Crystal record: Y2CoC4 (Ibam)

The starting structure is that of Dy2FeC4 (Ibam), with Fe replaced by Co, and Dy replaced by Y.

Method
VASP relaxed the atoms and the lattice in PBE, with PBE PAW potentials (C, Co, Y_sv), a 520 eV cutoff, Gaussian smearing of 0.1 eV and 6×6×6 k-points along the computed cell's own vectors. The spins are collinear and spin–orbit coupling is left out, so no moment has an orbital part. An atom's moment is the part within a sphere round it, so the atoms' moments needn't add up to the cell's. In a test, a search of spin orders like the one below ended with antiparallel spins for three in four known antiferromagnets, and with parallel ones for seven in eight ferromagnets.

Computing times, on virtual CPUs of a shared server
Method | k-points | Work | Runs | Total CPU time
PBE (VASP) | 6×6×6 | 1 cell of 14 atoms, relaxed | 6 | 3.9 h
A total includes any relaxation, mostly from another method's geometry, and further runs for band edges, spin states, other properties or references, whose cells and meshes can differ.

The PBE formation energy is against the pure elements, each relaxed by the same method, and has no fitted corrections. In a test on known compounds, such values lay typically 0.05 eV per atom from measured enthalpies, and over 0.18 in one case of ten. It doesn't show whether the crystal is stable against other compounds.

Results
Net spin moment of the 14-atom cell: PBE gives 0.78 μB
Formation energy: PBE gives −0.291 eV/atom
Volume: PBE gives 12.97 Å³ per atom

In PBE the state given has parallel spins, and no gap or one of under 0.1 eV. Its spins started with sizes of 2.5 μB on Co. The crystal was first relaxed from a start with parallel spins, and two other patterns of signs were then tried at that geometry. The first state is the one given. The nearest other had no atom with a moment of 0.1 μB or more, with a net moment of 0.00 μB for this cell, and lay 4 meV per atom of Co above it. So small a difference leaves the true order open. The relaxation kept the symmetry of the atoms and their starting spins. Any distortions of under 0.02 Å were then averaged out.

Structure
The crystal is orthorhombic, Ibam (No. 72), with a = 7.442 Å, b = 9.656 Å, c = 5.054 Å. These and the sites are of the conventional cell, and the computed one has 14 atoms.

Element | Site | Position | Spin moment in PBE (μB)
C | 8j | 0.3393, 0.1272, 0 | 0.00
C | 8j | 0.1682, 0.0787, 0 | 0.01
Co | 4a | 0, 0, 1/4 | 0.32
Y | 8j | 0.1599, 0.3552, 0 | 0.02